Relaxed structures: Mg3Zn3Ga2

Films of Mg3Zn3Ga2 were cut with (010) or (110) faces. Each has the bulk's composition, and bare surfaces. Indices refer to the conventional cell of the ordered crystal (Cmcm). The in-plane lattice was held at the bulk's, and all atoms relaxed.

Mg3Zn3Ga2 (Cmcm), relaxed in PBEsol (GPAW):
{"group": "Cmcm", "cell": {"a": 4.17, "b": 10.273, "c": 13.33}, "sites": [["Ga", "8f", 0, 0.2823, 0.1023], ["Mg", "4c", 0, 0.1493, 0.75], ["Mg", "8f", 0, 0.4312, 0.614], ["Zn", "4c", 0, 0.128, 0.25], ["Zn", "8f", 0, 0.107, 0.5409]]}

The (010) surface of Mg3Zn3Ga2 (Cmcm), 10.2 Å film, relaxed in r2SCAN (VASP):
32
Lattice="13.4461 0 0 0 4.1808 0 0 0 21.7731" pbc="T T F"
Mg 8.234 2.09 6.874
Mg 11.935 2.09 6.874
Zn 0.433 0 7.006
Zn 6.29 0 7.006
Zn 10.085 0 7.087
Mg 3.362 0 7.431
Ga 1.402 2.09 7.732
Ga 5.321 2.09 7.732
Ga 8.236 0 8.859
Ga 11.933 0 8.859
Zn 3.362 2.09 9.398
Mg 10.085 2.09 9.592
Zn 7.187 2.09 9.737
Zn 12.982 2.09 9.737
Mg 1.506 0 10.063
Mg 5.217 0 10.063
Mg 8.229 0 11.71
Mg 11.941 0 11.71
Zn 0.464 2.09 12.036
Zn 6.259 2.09 12.036
Mg 3.362 2.09 12.181
Zn 10.085 2.09 12.375
Ga 1.513 0 12.914
Ga 5.21 0 12.914
Ga 8.125 2.09 14.042
Ga 12.044 2.09 14.042
Mg 10.085 0 14.342
Zn 3.362 0 14.686
Zn 7.156 0 14.767
Zn 13.013 0 14.767
Mg 1.511 2.09 14.9
Mg 5.212 2.09 14.9

The (010) surface of Mg3Zn3Ga2 (Cmcm), 10.2 Å film, relaxed in PBEsol (GPAW):
32
Lattice="13.3346 0 0 0 4.1716 0 0 0 21.7731" pbc="T T F"
Mg 8.194 2.086 6.802
Mg 11.808 2.086 6.802
Zn 0.39 0 6.954
Zn 6.277 0 6.954
Zn 10.001 0 7.041
Mg 3.334 0 7.39
Ga 1.366 2.086 7.738
Ga 5.301 2.086 7.738
Ga 8.17 0 8.839
Ga 11.832 0 8.839
Zn 3.334 2.086 9.386
Mg 10.001 2.086 9.623
Zn 7.122 2.086 9.74
Zn 12.879 2.086 9.74
Mg 1.5 0 10.064
Mg 5.168 0 10.064
Mg 8.167 0 11.709
Mg 11.835 0 11.709
Zn 0.455 2.086 12.034
Zn 6.212 2.086 12.034
Mg 3.334 2.086 12.15
Zn 10.001 2.086 12.387
Ga 1.502 0 12.934
Ga 5.165 0 12.934
Ga 8.034 2.086 14.035
Ga 11.968 2.086 14.035
Mg 10.001 0 14.384
Zn 3.334 0 14.733
Zn 7.057 0 14.819
Zn 12.944 0 14.819
Mg 1.527 2.086 14.971
Mg 5.141 2.086 14.971

The (110) surface of Mg3Zn3Ga2 (Cmcm), 7.7 Å film, relaxed in r2SCAN (VASP):
32
Lattice="13.4461 0 0 0 5.4867 0 0 0 20.1733" pbc="T T F"
Mg 7.964 0.248 7.051
Mg 12.205 0.248 7.051
Zn 7.48 2.957 7.305
Zn 12.689 2.957 7.305
Mg 10.085 2.781 7.476
Ga 1.229 4.419 7.66
Ga 5.494 4.419 7.66
Zn 1.206 1.54 7.85
Zn 5.517 1.54 7.85
Zn 3.362 2.98 8.079
Zn 10.085 5.451 8.708
Mg 3.362 0.245 8.872
Ga 7.781 4.382 9.643
Ga 12.388 4.382 9.643
Mg 8.243 1.663 9.879
Mg 11.927 1.663 9.879
Mg 1.519 3.04 10.294
Mg 5.204 3.04 10.294
Ga 1.058 0.322 10.53
Ga 5.665 0.322 10.53
Mg 10.085 4.459 11.301
Zn 3.362 4.739 11.465
Zn 10.085 1.724 12.095
Zn 7.929 3.163 12.323
Zn 12.24 3.163 12.323
Ga 7.952 0.284 12.513
Ga 12.217 0.284 12.513
Mg 3.362 1.923 12.697
Zn 0.757 1.747 12.868
Zn 5.966 1.747 12.868
Mg 1.241 4.456 13.122
Mg 5.482 4.456 13.122

The (110) surface of Mg3Zn3Ga2 (Cmcm), 7.7 Å film, relaxed in PBEsol (GPAW):
32
Lattice="13.3346 0 0 0 5.5416 0 0 0 20.1733" pbc="T T F"
Mg 7.908 0.267 7.024
Mg 12.094 0.267 7.024
Zn 7.402 2.99 7.308
Zn 12.6 2.99 7.308
Mg 10.001 2.848 7.49
Ga 1.223 4.486 7.704
Ga 5.445 4.486 7.704
Zn 1.166 1.551 7.924
Zn 5.501 1.551 7.924
Zn 3.334 3.015 8.137
Zn 10.001 5.516 8.704
Mg 3.334 0.276 8.905
Ga 7.71 4.435 9.618
Ga 12.291 4.435 9.618
Mg 8.165 1.69 9.841
Mg 11.836 1.69 9.841
Mg 1.498 3.061 10.332
Mg 5.169 3.061 10.332
Ga 1.043 0.315 10.555
Ga 5.624 0.315 10.555
Mg 10.001 4.475 11.268
Zn 3.334 4.776 11.469
Zn 10.001 1.736 12.036
Zn 7.834 3.2 12.25
Zn 12.168 3.2 12.25
Ga 7.89 0.265 12.469
Ga 12.112 0.265 12.469
Mg 3.334 1.902 12.683
Zn 0.735 1.761 12.865
Zn 5.933 1.761 12.865
Mg 1.241 4.484 13.149
Mg 5.426 4.484 13.149
